Relaxed structures: SrSi2

Biaxial strain was applied to SrSi2 in the (110) plane. Positive strain is tensile. The atoms and the rest of the lattice relaxed, so that the only stress is the imposed one.

SrSi2 (I41/amd), -3% biaxial strain in the (110) plane, relaxed in PBE (VASP):
{"group": "Fddd", "origin": 2, "cell": {"a": 6.124, "b": 6.428, "c": 13.417}, "sites": [["Si", "16g", 0.125, 0.125, 0.5393], ["Sr", "8a", 0.125, 0.125, 0.125]]}

SrSi2 (I41/amd), -1.5% biaxial strain in the (110) plane, relaxed in PBE (VASP):
{"group": "Fddd", "origin": 2, "cell": {"a": 6.219, "b": 6.366, "c": 13.624}, "sites": [["Si", "16g", 0.125, 0.125, 0.5399], ["Sr", "8a", 0.125, 0.125, 0.125]]}

SrSi2 (I41/amd), +1.5% biaxial strain in the (110) plane, relaxed in PBE (VASP):
{"group": "Fddd", "origin": 2, "cell": {"a": 6.27, "b": 6.408, "c": 14.039}, "sites": [["Si", "16g", 0.125, 0.125, 0.5411], ["Sr", "8a", 0.125, 0.125, 0.125]]}

SrSi2 (I41/amd), +3% biaxial strain in the (110) plane, relaxed in PBE (VASP):
{"group": "Fddd", "origin": 2, "cell": {"a": 6.233, "b": 6.503, "c": 14.247}, "sites": [["Si", "16g", 0.125, 0.125, 0.5416], ["Sr", "8a", 0.125, 0.125, 0.125]]}

SrSi2 (I41/amd), +3% biaxial strain in the (110) plane, other dimensions held, relaxed in PBE (VASP):
{"group": "Fddd", "origin": 2, "cell": {"a": 6.314, "b": 6.503, "c": 14.247}, "sites": [["Si", "16g", 0.125, 0.125, 0.5415], ["Sr", "8a", 0.125, 0.125, 0.125]]}
